Relaxed structures: TiTaC2

A uniaxial stress strained TiTaC2 along [100]. Positive strain is tensile. Indices refer to the conventional cell of the ordered crystal (P4/mmm). On the cubic axes of the simpler crystal in which Ti and Ta aren't told apart, [100] is of the type <110>. The atoms and the rest of the lattice relaxed, so that the only stress is the imposed one.

TiTaC2 (P4/mmm), -1% uniaxial strain along [100], relaxed in PBEsol (VASP):
{"group": "Pmmm", "cell": {"a": 3.066, "b": 3.107, "c": 4.377}, "sites": [["C", "1c", 0, 0, 0.5], ["C", "1f", 0.5, 0.5, 0], ["Ta", "1a", 0, 0, 0], ["Ti", "1h", 0.5, 0.5, 0.5]]}

TiTaC2 (P4/mmm), -1% uniaxial strain along [100], relaxed in r2SCAN (VASP):
{"group": "Pmmm", "cell": {"a": 3.087, "b": 3.126, "c": 4.407}, "sites": [["C", "1c", 0, 0, 0.5], ["C", "1f", 0.5, 0.5, 0], ["Ta", "1a", 0, 0, 0], ["Ti", "1h", 0.5, 0.5, 0.5]]}

TiTaC2 (P4/mmm), +1% uniaxial strain along [100], relaxed in PBEsol (VASP):
{"group": "Pmmm", "cell": {"a": 3.087, "b": 3.128, "c": 4.366}, "sites": [["C", "1c", 0, 0, 0.5], ["C", "1f", 0.5, 0.5, 0], ["Ta", "1a", 0, 0, 0], ["Ti", "1h", 0.5, 0.5, 0.5]]}

TiTaC2 (P4/mmm), +1% uniaxial strain along [100], relaxed in r2SCAN (VASP):
{"group": "Pmmm", "cell": {"a": 3.109, "b": 3.149, "c": 4.395}, "sites": [["C", "1c", 0, 0, 0.5], ["C", "1f", 0.5, 0.5, 0], ["Ta", "1a", 0, 0, 0], ["Ti", "1h", 0.5, 0.5, 0.5]]}

TiTaC2 (P4/mmm), +2% uniaxial strain along [100], relaxed in PBEsol (VASP):
{"group": "Pmmm", "cell": {"a": 3.078, "b": 3.159, "c": 4.36}, "sites": [["C", "1c", 0, 0, 0.5], ["C", "1f", 0.5, 0.5, 0], ["Ta", "1a", 0, 0, 0], ["Ti", "1h", 0.5, 0.5, 0.5]]}

TiTaC2 (P4/mmm), +2% uniaxial strain along [100], relaxed in WC (GPAW):
{"group": "Pmmm", "cell": {"a": 3.083, "b": 3.164, "c": 4.365}, "sites": [["C", "1c", 0, 0, 0.5], ["C", "1f", 0.5, 0.5, 0], ["Ta", "1a", 0, 0, 0], ["Ti", "1h", 0.5, 0.5, 0.5]]}

TiTaC2 (P4/mmm), +2% uniaxial strain along [100], relaxed in r2SCAN (VASP):
{"group": "Pmmm", "cell": {"a": 3.101, "b": 3.18, "c": 4.388}, "sites": [["C", "1c", 0, 0, 0.5], ["C", "1f", 0.5, 0.5, 0], ["Ta", "1a", 0, 0, 0], ["Ti", "1h", 0.5, 0.5, 0.5]]}

TiTaC2 (P4/mmm), +2% uniaxial strain along [100], other dimensions held, relaxed in PBEsol (VASP):
{"group": "Pmmm", "cell": {"a": 3.097, "b": 3.159, "c": 4.372}, "sites": [["C", "1c", 0, 0, 0.5], ["C", "1f", 0.5, 0.5, 0], ["Ta", "1a", 0, 0, 0], ["Ti", "1h", 0.5, 0.5, 0.5]]}

TiTaC2 (P4/mmm), +2% uniaxial strain along [100], other dimensions held, relaxed in r2SCAN (VASP):
{"group": "Pmmm", "cell": {"a": 3.118, "b": 3.18, "c": 4.402}, "sites": [["C", "1c", 0, 0, 0.5], ["C", "1f", 0.5, 0.5, 0], ["Ta", "1a", 0, 0, 0], ["Ti", "1h", 0.5, 0.5, 0.5]]}
